Crystal record: AgAuC2N2S2 (Cc)

This crystal was built from AgCNS (C2/c) by replacing 50% of the Ag by Au in an ordered pattern.

VASP relaxed the cell in r2SCAN, with PBE PAW potentials (C, N, S, Ag, Au), a 520 eV cutoff, Gaussian smearing of 0.02 eV. A copy was also relaxed with the hybrid HSE06 (VASP) and PBEsol (VASP).

Computing times, on virtual CPUs of a shared Intel Xeon server
Method | k-points | One run
r2SCAN (VASP) | 4×4×3 | not given
r2SCAN (GPAW) | 4×4×3 | 49 min on 8 CPUs
PBEsol (VASP) | 4×4×3 | not given
OFR2 (VASP) | 4×4×3 | not given
HSE06 (VASP) | 3×3×2 | not given
HSEsol (VASP) | 3×3×2 | not given
One run is the wall time to compute the 16-atom cell from scratch, at fixed geometry with those k-points, plus any analysis of its bands, orbitals and charges, which differs between methods. Semilocal runs correct the energies, forces and stresses of HSE06 (VASP) for a coarse k-mesh, and a single run's time leaves them out.

The formation energy's elemental references include diamond-cubic C and the S8 molecule. The HSE06 k-mesh is coarse, which can put its gap about 0.05 eV off.

Property | r2SCAN | HSE06 | PBEsol
Band gap (eV) | 2.61 | 3.90 | 2.05
Formation energy (eV/atom) | 0.196 | 0.231 | 0.283
Volume per atom (Å³) | 18.86 | 22.19 | 18.29
Harmonic-mean electron mass (m_e) | 0.590 | n/a | 0.612
Harmonic-mean hole mass (m_e) | 1.15 | n/a | 0.84

In r2SCAN the gap is indirect. The machine-learned potential SevenNet-l3i5 has no result, as it relaxes the crystal to another structure.

In r2SCAN it is unstable against its elements.

data_AgAuC2N2S2
_symmetry_space_group_name_H-M 'Cc'
_symmetry_Int_Tables_number 9
_cell_length_a 8.666
_cell_length_b 8.575
_cell_length_c 8.199
_cell_angle_alpha 90
_cell_angle_beta 97.83
_cell_angle_gamma 90
loop_
_atom_site_label
_atom_site_fract_x
_atom_site_fract_y
_atom_site_fract_z
C1 0.1383 0.6232 0.1285
C2 0.362 0.1155 0.3745
N1 0.0581 0.7111 0.0477
N2 0.4428 0.2099 0.4455
S1 0.2546 0.0217 0.7787
S2 0.2462 0.4927 0.2378
Ag1 0.0845 0.1298 0.0872
Au1 0.4135 0.6516 0.4003